Relaxed structures: MnSe

In MnSe, one Mn atom in 14 was replaced by Al, Ni or Ga. All runs used one cell of 28 atoms, in which the atoms and the lattice relaxed.

Al substituting for Mn in MnSe (R-3m), 1 in 14, spin-polarized, relaxed in PBE:
{"group": "R-3", "cell": {"a": 10.064, "c": 18.755}, "sites": [["Al", "3a", 0, 0, 0], ["Mn", "3b", 0, 0, 0.5], ["Mn", "18f", 0.0477, 0.2385, 0.6658], ["Mn", "18f", 0.0483, 0.2382, 0.1681], ["Se", "6c", 0, 0, 0.2512], ["Se", "18f", 0.0471, 0.2323, 0.9171], ["Se", "18f", 0.0482, 0.2391, 0.4169]]}

Ni substituting for Mn in MnSe (R-3m), 1 in 14, spin-polarized, relaxed in PBE:
{"group": "R-3", "cell": {"a": 10.05, "c": 18.563}, "sites": [["Mn", "3b", 0, 0, 0.5], ["Mn", "18f", 0.042, 0.2385, 0.1694], ["Mn", "18f", 0.0515, 0.2423, 0.6663], ["Ni", "3a", 0, 0, 0], ["Se", "6c", 0, 0, 0.2515], ["Se", "18f", 0.0448, 0.2284, 0.9178], ["Se", "18f", 0.0496, 0.2399, 0.4171]]}

Ga substituting for Mn in MnSe (R-3m), 1 in 14, spin-polarized, relaxed in PBE:
{"group": "R-3", "cell": {"a": 10.105, "c": 18.762}, "sites": [["Ga", "3a", 0, 0, 0], ["Mn", "3b", 0, 0, 0.5], ["Mn", "18f", 0.0477, 0.2387, 0.6669], ["Mn", "18f", 0.0498, 0.2389, 0.1669], ["Se", "6c", 0, 0, 0.2501], ["Se", "18f", 0.0469, 0.2375, 0.4164], ["Se", "18f", 0.0481, 0.2419, 0.9144]]}
